Relaxed structures: MoRu2Ni

Hydrostatic pressure was applied to MoRu2Ni. The atoms and the lattice relaxed at each pressure.

MoRu2Ni (P-6m2), relaxed in r2SCAN (our DFT code):
{"group": "P-6m2", "cell": {"a": 2.718, "c": 8.392}, "sites": [["Mo", "1b", 0, 0, 0.5], ["Ni", "1a", 0, 0, 0], ["Ru", "2h", "1/3", "2/3", 0.2406]]}

MoRu2Ni (P-6m2), relaxed in WC (GPAW):
{"group": "P-6m2", "cell": {"a": 2.708, "c": 8.388}, "sites": [["Mo", "1b", 0, 0, 0.5], ["Ni", "1a", 0, 0, 0], ["Ru", "2h", "1/3", "2/3", 0.2407]]}

MoRu2Ni (P-6m2), relaxed in MS1 (VASP):
{"group": "P-6m2", "cell": {"a": 2.711, "c": 8.384}, "sites": [["Mo", "1b", 0, 0, 0.5], ["Ni", "1a", 0, 0, 0], ["Ru", "2h", "1/3", "2/3", 0.2397]]}

MoRu2Ni (P-6m2), relaxed in r2SCAN+rVV10 (our DFT code):
{"group": "P-6m2", "cell": {"a": 2.71, "c": 8.374}, "sites": [["Mo", "1b", 0, 0, 0.5], ["Ni", "1a", 0, 0, 0], ["Ru", "2h", "1/3", "2/3", 0.2402]]}

MoRu2Ni (P-6m2), relaxed in HSE06 (our DFT code):
{"group": "P-6m2", "cell": {"a": 2.709, "c": 8.335}, "sites": [["Mo", "1b", 0, 0, 0.5], ["Ni", "1a", 0, 0, 0], ["Ru", "2h", "1/3", "2/3", 0.2433]]}

MoRu2Ni (P-6m2), relaxed in HSEsol (our DFT code):
{"group": "P-6m2", "cell": {"a": 2.69, "c": 8.272}, "sites": [["Mo", "1b", 0, 0, 0.5], ["Ni", "1a", 0, 0, 0], ["Ru", "2h", "1/3", "2/3", 0.242]]}

MoRu2Ni (P-6m2), relaxed in vdW-DF-cx (SIESTA):
{"group": "P-6m2", "cell": {"a": 2.712, "c": 8.404}, "sites": [["Mo", "1b", 0, 0, 0.5], ["Ni", "1a", 0, 0, 0], ["Ru", "2h", "1/3", "2/3", 0.2409]]}

MoRu2Ni (P-6m2), at 1.5 GPa, relaxed in r2SCAN (our DFT code):
{"group": "P-6m2", "cell": {"a": 2.713, "c": 8.379}, "sites": [["Mo", "1b", 0, 0, 0.5], ["Ni", "1a", 0, 0, 0], ["Ru", "2h", "1/3", "2/3", 0.2404]]}

MoRu2Ni (P-6m2), at 1.5 GPa, relaxed in PBEsol (our DFT code):
{"group": "P-6m2", "cell": {"a": 2.697, "c": 8.363}, "sites": [["Mo", "1b", 0, 0, 0.5], ["Ni", "1a", 0, 0, 0], ["Ru", "2h", "1/3", "2/3", 0.2405]]}

MoRu2Ni (P-6m2), at 1.5 GPa, relaxed in WC (GPAW):
{"group": "P-6m2", "cell": {"a": 2.703, "c": 8.375}, "sites": [["Mo", "1b", 0, 0, 0.5], ["Ni", "1a", 0, 0, 0], ["Ru", "2h", "1/3", "2/3", 0.2406]]}

MoRu2Ni (P-6m2), at 1.5 GPa, relaxed in r2SCAN+rVV10 (our DFT code):
{"group": "P-6m2", "cell": {"a": 2.705, "c": 8.362}, "sites": [["Mo", "1b", 0, 0, 0.5], ["Ni", "1a", 0, 0, 0], ["Ru", "2h", "1/3", "2/3", 0.2401]]}

MoRu2Ni (P-6m2), at 1.5 GPa, relaxed in HSE06 (our DFT code):
{"group": "P-6m2", "cell": {"a": 2.704, "c": 8.323}, "sites": [["Mo", "1b", 0, 0, 0.5], ["Ni", "1a", 0, 0, 0], ["Ru", "2h", "1/3", "2/3", 0.243]]}

MoRu2Ni (P-6m2), at 1.5 GPa, relaxed in HSEsol (our DFT code):
{"group": "P-6m2", "cell": {"a": 2.685, "c": 8.26}, "sites": [["Mo", "1b", 0, 0, 0.5], ["Ni", "1a", 0, 0, 0], ["Ru", "2h", "1/3", "2/3", 0.2418]]}

MoRu2Ni (P-6m2), at 1.5 GPa, relaxed in vdW-DF-cx (SIESTA):
{"group": "P-6m2", "cell": {"a": 2.707, "c": 8.391}, "sites": [["Mo", "1b", 0, 0, 0.5], ["Ni", "1a", 0, 0, 0], ["Ru", "2h", "1/3", "2/3", 0.2407]]}

MoRu2Ni (P-6m2), at 3 GPa, relaxed in r2SCAN (our DFT code):
{"group": "P-6m2", "cell": {"a": 2.708, "c": 8.365}, "sites": [["Mo", "1b", 0, 0, 0.5], ["Ni", "1a", 0, 0, 0], ["Ru", "2h", "1/3", "2/3", 0.2403]]}

MoRu2Ni (P-6m2), at 3 GPa, relaxed in PBEsol (our DFT code):
{"group": "P-6m2", "cell": {"a": 2.692, "c": 8.35}, "sites": [["Mo", "1b", 0, 0, 0.5], ["Ni", "1a", 0, 0, 0], ["Ru", "2h", "1/3", "2/3", 0.2404]]}

MoRu2Ni (P-6m2), at 3 GPa, relaxed in WC (GPAW):
{"group": "P-6m2", "cell": {"a": 2.698, "c": 8.362}, "sites": [["Mo", "1b", 0, 0, 0.5], ["Ni", "1a", 0, 0, 0], ["Ru", "2h", "1/3", "2/3", 0.2404]]}

MoRu2Ni (P-6m2), at 3 GPa, relaxed in r2SCAN+rVV10 (our DFT code):
{"group": "P-6m2", "cell": {"a": 2.7, "c": 8.349}, "sites": [["Mo", "1b", 0, 0, 0.5], ["Ni", "1a", 0, 0, 0], ["Ru", "2h", "1/3", "2/3", 0.2399]]}

MoRu2Ni (P-6m2), at 3 GPa, relaxed in HSE06 (our DFT code):
{"group": "P-6m2", "cell": {"a": 2.699, "c": 8.309}, "sites": [["Mo", "1b", 0, 0, 0.5], ["Ni", "1a", 0, 0, 0], ["Ru", "2h", "1/3", "2/3", 0.2427]]}

MoRu2Ni (P-6m2), at 3 GPa, relaxed in HSEsol (our DFT code):
{"group": "P-6m2", "cell": {"a": 2.681, "c": 8.248}, "sites": [["Mo", "1b", 0, 0, 0.5], ["Ni", "1a", 0, 0, 0], ["Ru", "2h", "1/3", "2/3", 0.2415]]}

MoRu2Ni (P-6m2), at 3 GPa, relaxed in vdW-DF-cx (SIESTA):
{"group": "P-6m2", "cell": {"a": 2.702, "c": 8.38}, "sites": [["Mo", "1b", 0, 0, 0.5], ["Ni", "1a", 0, 0, 0], ["Ru", "2h", "1/3", "2/3", 0.2406]]}

MoRu2Ni (P-6m2), at 4.5 GPa, relaxed in r2SCAN (our DFT code):
{"group": "P-6m2", "cell": {"a": 2.703, "c": 8.352}, "sites": [["Mo", "1b", 0, 0, 0.5], ["Ni", "1a", 0, 0, 0], ["Ru", "2h", "1/3", "2/3", 0.2401]]}

MoRu2Ni (P-6m2), at 4.5 GPa, relaxed in PBEsol (our DFT code):
{"group": "P-6m2", "cell": {"a": 2.688, "c": 8.337}, "sites": [["Mo", "1b", 0, 0, 0.5], ["Ni", "1a", 0, 0, 0], ["Ru", "2h", "1/3", "2/3", 0.2402]]}

MoRu2Ni (P-6m2), at 4.5 GPa, relaxed in WC (GPAW):
{"group": "P-6m2", "cell": {"a": 2.693, "c": 8.349}, "sites": [["Mo", "1b", 0, 0, 0.5], ["Ni", "1a", 0, 0, 0], ["Ru", "2h", "1/3", "2/3", 0.2403]]}

MoRu2Ni (P-6m2), at 4.5 GPa, relaxed in r2SCAN+rVV10 (our DFT code):
{"group": "P-6m2", "cell": {"a": 2.696, "c": 8.336}, "sites": [["Mo", "1b", 0, 0, 0.5], ["Ni", "1a", 0, 0, 0], ["Ru", "2h", "1/3", "2/3", 0.2398]]}

MoRu2Ni (P-6m2), at 4.5 GPa, relaxed in HSE06 (our DFT code):
{"group": "P-6m2", "cell": {"a": 2.695, "c": 8.295}, "sites": [["Mo", "1b", 0, 0, 0.5], ["Ni", "1a", 0, 0, 0], ["Ru", "2h", "1/3", "2/3", 0.2425]]}

MoRu2Ni (P-6m2), at 4.5 GPa, relaxed in HSEsol (our DFT code):
{"group": "P-6m2", "cell": {"a": 2.676, "c": 8.235}, "sites": [["Mo", "1b", 0, 0, 0.5], ["Ni", "1a", 0, 0, 0], ["Ru", "2h", "1/3", "2/3", 0.2413]]}

MoRu2Ni (P-6m2), at 4.5 GPa, relaxed in vdW-DF-cx (SIESTA):
{"group": "P-6m2", "cell": {"a": 2.697, "c": 8.371}, "sites": [["Mo", "1b", 0, 0, 0.5], ["Ni", "1a", 0, 0, 0], ["Ru", "2h", "1/3", "2/3", 0.2405]]}

MoRu2Ni (P-6m2), at 6 GPa, relaxed in r2SCAN (our DFT code):
{"group": "P-6m2", "cell": {"a": 2.699, "c": 8.34}, "sites": [["Mo", "1b", 0, 0, 0.5], ["Ni", "1a", 0, 0, 0], ["Ru", "2h", "1/3", "2/3", 0.24]]}

MoRu2Ni (P-6m2), at 6 GPa, relaxed in PBEsol (our DFT code):
{"group": "P-6m2", "cell": {"a": 2.683, "c": 8.326}, "sites": [["Mo", "1b", 0, 0, 0.5], ["Ni", "1a", 0, 0, 0], ["Ru", "2h", "1/3", "2/3", 0.2401]]}

MoRu2Ni (P-6m2), at 6 GPa, relaxed in WC (GPAW):
{"group": "P-6m2", "cell": {"a": 2.688, "c": 8.337}, "sites": [["Mo", "1b", 0, 0, 0.5], ["Ni", "1a", 0, 0, 0], ["Ru", "2h", "1/3", "2/3", 0.2402]]}

MoRu2Ni (P-6m2), at 6 GPa, relaxed in MS1 (VASP):
{"group": "P-6m2", "cell": {"a": 2.692, "c": 8.331}, "sites": [["Mo", "1b", 0, 0, 0.5], ["Ni", "1a", 0, 0, 0], ["Ru", "2h", "1/3", "2/3", 0.2391]]}

MoRu2Ni (P-6m2), at 6 GPa, relaxed in r2SCAN+rVV10 (our DFT code):
{"group": "P-6m2", "cell": {"a": 2.691, "c": 8.324}, "sites": [["Mo", "1b", 0, 0, 0.5], ["Ni", "1a", 0, 0, 0], ["Ru", "2h", "1/3", "2/3", 0.2397]]}

MoRu2Ni (P-6m2), at 6 GPa, relaxed in HSE06 (our DFT code):
{"group": "P-6m2", "cell": {"a": 2.69, "c": 8.283}, "sites": [["Mo", "1b", 0, 0, 0.5], ["Ni", "1a", 0, 0, 0], ["Ru", "2h", "1/3", "2/3", 0.2422]]}

MoRu2Ni (P-6m2), at 6 GPa, relaxed in HSEsol (our DFT code):
{"group": "P-6m2", "cell": {"a": 2.672, "c": 8.224}, "sites": [["Mo", "1b", 0, 0, 0.5], ["Ni", "1a", 0, 0, 0], ["Ru", "2h", "1/3", "2/3", 0.2412]]}

MoRu2Ni (P-6m2), at 6 GPa, relaxed in vdW-DF-cx (SIESTA):
{"group": "P-6m2", "cell": {"a": 2.692, "c": 8.359}, "sites": [["Mo", "1b", 0, 0, 0.5], ["Ni", "1a", 0, 0, 0], ["Ru", "2h", "1/3", "2/3", 0.2404]]}
